Relaxed structures: Ta2N

Biaxial strain was applied to Ta2N in the (0001) plane. Positive strain is tensile. The atoms and the rest of the lattice relaxed, so that the only stress is the imposed one.

Ta2N (P-31m), relaxed in LDA (our DFT code):
{"group": "P-31m", "cell": {"a": 5.226, "c": 4.889}, "sites": [["N", "1a", 0, 0, 0], ["N", "2d", "1/3", "2/3", 0.5], ["Ta", "6k", 0, 0.3334, 0.2473]]}

Ta2N (P-31m), -1.5% biaxial strain in the (0001) plane, relaxed in r2SCAN (our DFT code):
{"group": "P-31m", "cell": {"a": 5.211, "c": 5.002}, "sites": [["N", "1a", 0, 0, 0], ["N", "2d", "1/3", "2/3", 0.5], ["Ta", "6k", 0, 0.3344, 0.2459]]}

Ta2N (P-31m), -1.5% biaxial strain in the (0001) plane, relaxed in PBEsol (VASP):
{"group": "P-31m", "cell": {"a": 5.188, "c": 4.987}, "sites": [["N", "1a", 0, 0, 0], ["N", "2d", "1/3", "2/3", 0.5], ["Ta", "6k", 0, 0.3342, 0.2464]]}

Ta2N (P-31m), -1.5% biaxial strain in the (0001) plane, relaxed in LDA (our DFT code):
{"group": "P-31m", "cell": {"a": 5.147, "c": 4.957}, "sites": [["N", "1a", 0, 0, 0], ["N", "2d", "1/3", "2/3", 0.5], ["Ta", "6k", 0, 0.3342, 0.2466]]}

Ta2N (P-31m), -1.5% biaxial strain in the (0001) plane, relaxed in HSE06 (our DFT code):
{"group": "P-31m", "cell": {"a": 5.2, "c": 4.986}, "sites": [["N", "1a", 0, 0, 0], ["N", "2d", "1/3", "2/3", 0.5], ["Ta", "6k", 0, 0.3342, 0.2464]]}

Ta2N (P-31m), -0.75% biaxial strain in the (0001) plane, relaxed in r2SCAN (our DFT code):
{"group": "P-31m", "cell": {"a": 5.25, "c": 4.966}, "sites": [["N", "1a", 0, 0, 0], ["N", "2d", "1/3", "2/3", 0.5], ["Ta", "6k", 0, 0.3338, 0.2463]]}

Ta2N (P-31m), -0.75% biaxial strain in the (0001) plane, relaxed in PBEsol (VASP):
{"group": "P-31m", "cell": {"a": 5.227, "c": 4.952}, "sites": [["N", "1a", 0, 0, 0], ["N", "2d", "1/3", "2/3", 0.5], ["Ta", "6k", 0, 0.3338, 0.2467]]}

Ta2N (P-31m), -0.75% biaxial strain in the (0001) plane, relaxed in LDA (our DFT code):
{"group": "P-31m", "cell": {"a": 5.186, "c": 4.924}, "sites": [["N", "1a", 0, 0, 0], ["N", "2d", "1/3", "2/3", 0.5], ["Ta", "6k", 0, 0.3339, 0.2469]]}

Ta2N (P-31m), -0.75% biaxial strain in the (0001) plane, relaxed in HSE06 (our DFT code):
{"group": "P-31m", "cell": {"a": 5.24, "c": 4.95}, "sites": [["N", "1a", 0, 0, 0], ["N", "2d", "1/3", "2/3", 0.5], ["Ta", "6k", 0, 0.3335, 0.2468]]}

Ta2N (P-31m), +0.75% biaxial strain in the (0001) plane, relaxed in r2SCAN (our DFT code):
{"group": "P-31m", "cell": {"a": 5.33, "c": 4.903}, "sites": [["N", "1a", 0, 0, 0], ["N", "2d", "1/3", "2/3", 0.5], ["Ta", "6k", 0, 0.3327, 0.2471]]}

Ta2N (P-31m), +0.75% biaxial strain in the (0001) plane, relaxed in PBEsol (VASP):
{"group": "P-31m", "cell": {"a": 5.306, "c": 4.885}, "sites": [["N", "1a", 0, 0, 0], ["N", "2d", "1/3", "2/3", 0.5], ["Ta", "6k", 0, 0.3327, 0.2476]]}

Ta2N (P-31m), +0.75% biaxial strain in the (0001) plane, relaxed in LDA (our DFT code):
{"group": "P-31m", "cell": {"a": 5.265, "c": 4.856}, "sites": [["N", "1a", 0, 0, 0], ["N", "2d", "1/3", "2/3", 0.5], ["Ta", "6k", 0, 0.3328, 0.2477]]}

Ta2N (P-31m), +0.75% biaxial strain in the (0001) plane, relaxed in HSE06 (our DFT code):
{"group": "P-31m", "cell": {"a": 5.319, "c": 4.893}, "sites": [["N", "1a", 0, 0, 0], ["N", "2d", "1/3", "2/3", 0.5], ["Ta", "6k", 0, 0.3327, 0.2474]]}

Ta2N (P-31m), +1.5% biaxial strain in the (0001) plane, relaxed in r2SCAN (our DFT code):
{"group": "P-31m", "cell": {"a": 5.369, "c": 4.874}, "sites": [["N", "1a", 0, 0, 0], ["N", "2d", "1/3", "2/3", 0.5], ["Ta", "6k", 0, 0.3324, 0.2474]]}

Ta2N (P-31m), +1.5% biaxial strain in the (0001) plane, relaxed in PBEsol (VASP):
{"group": "P-31m", "cell": {"a": 5.346, "c": 4.857}, "sites": [["N", "1a", 0, 0, 0], ["N", "2d", "1/3", "2/3", 0.5], ["Ta", "6k", 0, 0.3324, 0.2479]]}

Ta2N (P-31m), +1.5% biaxial strain in the (0001) plane, relaxed in LDA (our DFT code):
{"group": "P-31m", "cell": {"a": 5.304, "c": 4.826}, "sites": [["N", "1a", 0, 0, 0], ["N", "2d", "1/3", "2/3", 0.5], ["Ta", "6k", 0, 0.3324, 0.2481]]}

Ta2N (P-31m), +1.5% biaxial strain in the (0001) plane, relaxed in HSE06 (our DFT code):
{"group": "P-31m", "cell": {"a": 5.359, "c": 4.866}, "sites": [["N", "1a", 0, 0, 0], ["N", "2d", "1/3", "2/3", 0.5], ["Ta", "6k", 0, 0.3325, 0.2477]]}

Ta2N (P-31m), +1.5% biaxial strain in the (0001) plane, other dimensions held, relaxed in r2SCAN (our DFT code):
{"group": "P-31m", "cell": {"a": 5.369, "c": 4.932}, "sites": [["N", "1a", 0, 0, 0], ["N", "2d", "1/3", "2/3", 0.5], ["Ta", "6k", 0, 0.3325, 0.2474]]}

Ta2N (P-31m), +1.5% biaxial strain in the (0001) plane, other dimensions held, relaxed in PBEsol (VASP):
{"group": "P-31m", "cell": {"a": 5.346, "c": 4.917}, "sites": [["N", "1a", 0, 0, 0], ["N", "2d", "1/3", "2/3", 0.5], ["Ta", "6k", 0, 0.3325, 0.248]]}

Ta2N (P-31m), +1.5% biaxial strain in the (0001) plane, other dimensions held, relaxed in LDA (our DFT code):
{"group": "P-31m", "cell": {"a": 5.304, "c": 4.889}, "sites": [["N", "1a", 0, 0, 0], ["N", "2d", "1/3", "2/3", 0.5], ["Ta", "6k", 0, 0.3326, 0.2481]]}

Ta2N (P-31m), +1.5% biaxial strain in the (0001) plane, other dimensions held, relaxed in HSE06 (our DFT code):
{"group": "P-31m", "cell": {"a": 5.359, "c": 4.92}, "sites": [["N", "1a", 0, 0, 0], ["N", "2d", "1/3", "2/3", 0.5], ["Ta", "6k", 0, 0.3325, 0.2477]]}
